Relaxed structures: Ge2Si3

The amount of B in Ge2Si3 was varied, by putting it in place of one Si atom (site 5 of 6) in cells of 30 and 10 atoms. In each cell the atoms and the lattice relaxed.

Ge2Si3 (R3m), relaxed in LDA (CP2K):
{"group": "R3m", "cell": {"a": 3.863, "c": 47.291}, "sites": [["Ge", "3a", 0, 0, 0.3001], ["Ge", "3a", 0, 0, 0.4995], ["Ge", "3a", 0, 0, 0.7005], ["Ge", "3a", 0, 0, 0.8998], ["Si", "3a", 0, 0, 0.1], ["Si", "3a", 0, 0, 0.1493], ["Si", "3a", 0, 0, 0.3503], ["Si", "3a", 0, 0, 0.5497], ["Si", "3a", 0, 0, 0.7508], ["Si", "3a", 0, 0, 0.95]]}

B substituting for Si (site 5 of 6) in Ge2Si3 (R3m), 5.56% B, relaxed in PBE (VASP):
30
Lattice="0 0.0037 -6.7459 5.8417 0.0018 -3.3729 0 -15.9459 2.2572" pbc="T T T"
Si 5.837 -13.538 -7.865
Ge 5.833 -11.119 -7.87
Ge 3.902 -14.393 -6.735
Si 3.895 -7.092 -6.74
Si 3.895 -4.741 -6.744
Si 1.947 -10.285 -5.602
Ge 1.947 -7.869 -5.567
Si 1.947 -0.858 -5.634
Si 5.831 -0.867 -5.615
Si 3.899 -13.54 -4.492
Ge 3.903 -11.121 -4.497
Ge 0.02 -1.718 -4.489
Ge 3.875 -1.718 -4.489
Si 0.202 -4.153 -4.378
Si 3.693 -4.153 -4.378
Ge 1.947 -14.382 -3.375
Ge 5.834 -14.395 -3.362
Si 5.841 -7.094 -3.367
Si 1.947 -6.836 -3.369
B 1.947 -4.771 -3.37
Si 5.841 -4.743 -3.371
Ge 0.045 -7.87 -2.269
Ge 3.849 -7.87 -2.269
Si 0.017 -10.287 -2.249
Si 3.878 -10.287 -2.249
Si 3.905 -0.869 -2.242
Si 1.947 -4.154 -1.354
Si 1.947 -13.563 -1.113
Ge 1.947 -11.139 -1.108
Ge 1.947 -1.721 -1.144

B substituting for Si (site 5 of 6) in Ge2Si3 (R3m), 5.56% B, relaxed in LDA (CP2K):
30
Lattice="0 0.0043 -6.6178 5.7298 0.0021 -3.3089 0 -15.635 2.216" pbc="T T T"
Si 5.725 -13.273 -7.714
Ge 5.721 -10.903 -7.72
Ge 3.828 -14.11 -6.606
Si 3.821 -6.962 -6.611
Si 3.821 -4.643 -6.616
Si 1.91 -10.088 -5.493
Ge 1.91 -7.72 -5.46
Si 1.91 -0.837 -5.527
Si 5.72 -0.847 -5.508
Si 3.824 -13.275 -4.405
Ge 3.829 -10.905 -4.411
Ge 0.019 -1.678 -4.404
Ge 3.801 -1.678 -4.404
Si 0.2 -4.065 -4.293
Si 3.62 -4.065 -4.293
Ge 1.91 -14.099 -3.309
Ge 5.722 -14.112 -3.297
Si 5.729 -6.964 -3.302
Si 1.91 -6.71 -3.305
B 1.91 -4.677 -3.305
Si 5.729 -4.646 -3.307
Si 0.017 -10.09 -2.205
Si 3.803 -10.09 -2.205
Ge 0.045 -7.721 -2.226
Ge 3.775 -7.721 -2.226
Si 3.83 -0.849 -2.199
Si 1.91 -4.066 -1.33
Si 1.91 -13.299 -1.09
Ge 1.91 -10.924 -1.085
Ge 1.91 -1.681 -1.121

B substituting for Si (site 5 of 6) in Ge2Si3 (R3m), 16.7% B, relaxed in PBE (VASP):
10
Lattice="1.9092 0 3.3068 1.9092 0 -3.3068 -1.9092 15.7686 1.1023" pbc="T T T"
Si 1.909 5.67 -1.102
Si 0 2.373 0
Ge 0 4.785 0
Si 0 11.49 0
Ge 0 13.933 0
Ge 1.909 1.486 1.102
Si 1.909 9.063 1.102
B 1.909 11.07 1.102
Ge 0 8.071 2.205
Si 0 14.845 2.205

B substituting for Si (site 5 of 6) in Ge2Si3 (R3m), 16.7% B, relaxed in LDA (CP2K):
10
Lattice="1.8734 0 3.2448 1.8734 0 -3.2448 -1.8734 15.4443 1.0816" pbc="T T T"
Si 1.873 5.55 -1.082
Si 0 2.321 0
Ge 0 4.684 0
Si 0 11.257 0
Ge 0 13.652 0
Ge 1.873 1.455 1.082
Si 1.873 8.871 1.082
B 1.873 10.852 1.082
Ge 0 7.903 2.163
Si 0 14.536 2.163
